Monoclinic SrNi2P3 from first principles

The starting structure is that of BaPt2P3 (P21/c), with Pt replaced by Ni, and Ba replaced by Sr.

Method
VASP relaxed the atoms and the lattice in PBE, with PBE PAW potentials (P, Ni_pv, Sr_sv), a 520 eV cutoff, Gaussian smearing of 0.1 eV and 4×5×3 k-points along the computed cell's own vectors. The spins are collinear and spin–orbit coupling is left out, so no moment has an orbital part. An atom's moment is the part within a sphere round it, so the atoms' moments needn't add up to the cell's.

Computing times, on virtual CPUs of a shared server
Method | k-points | Work | Runs | Total CPU time
PBE (VASP) | 4×5×3 | 1 cell of 24 atoms, relaxed | 5 | 9.2 h
A total includes any relaxation, mostly from another method's geometry, and further runs for band edges, spin states, other properties or references, whose cells and meshes can differ.

The PBE formation energy is against the pure elements, each relaxed by the same method, and has no fitted corrections. In a test on known compounds, such values lay typically 0.05 eV per atom from measured enthalpies, and over 0.18 in one case of ten. It doesn't show whether the crystal is stable against other compounds.

Structure
The crystal is monoclinic, P21/c (No. 14), with a = 8.093 Å, b = 5.493 Å, c = 10.750 Å, β = 107.0°. These and the sites are of the conventional cell, and the computed one has 24 atoms.

Element | Site | Position | Spin moment in PBE (μB)
P | 4e | 0.2722, 0.1136, 0.0741 | 0.00
P | 4e | 0.0781, 0.6263, 0.0747 | 0.00
P | 4e | 0.5412, 0.3244, 0.3274 | 0.00
Ni | 2a | 0, 0, 0 | 0.00
Ni | 2b | 1/2, 0, 0 | 0.00
Ni | 4e | 0.3359, 0.4717, 0.1651 | 0.00
Sr | 4e | 0.7553, 0.4476, 0.1487 | 0.00

Results
Net spin moment of the 24-atom cell: PBE gives 0.00 μB
Formation energy: PBE gives −0.678 eV/atom
Volume: PBE gives 19.04 Å³ per atom

In PBE the state given has no atom with a moment of 0.1 μB or more, and no gap or one of under 0.1 eV. Its spins started with sizes of 1.5 μB on Ni. The crystal was first relaxed from a start with parallel spins, and two other patterns of signs were then tried at that geometry. Both ended with much the same moments as the first. An order that wasn't tried may lie lower. The relaxation kept the symmetry of the atoms and their starting spins. Any distortions of under 0.02 Å were then averaged out.